Relaxed structures: HfTaN2

In HfTaN2 at 2 GPa, every Hf atom was replaced by Ti or Zr. Each began in the structure of HfTaN2, and the atoms and the lattice relaxed at 2 GPa within its symmetry.

TiTaN2 (P-6m2), at 2 GPa, relaxed in PBEsol (VASP):
{"group": "P-6m2", "cell": {"a": 2.931, "c": 5.301}, "sites": [["N", "2g", 0, 0, 0.2538], ["Ta", "1c", "1/3", "2/3", 0], ["Ti", "1f", "2/3", "1/3", 0.5]]}

ZrTaN2 (P-6m2), at 2 GPa, relaxed in PBEsol (VASP):
{"group": "P-6m2", "cell": {"a": 3.03, "c": 5.521}, "sites": [["N", "2g", 0, 0, 0.2379], ["Ta", "1c", "1/3", "2/3", 0], ["Zr", "1f", "2/3", "1/3", 0.5]]}
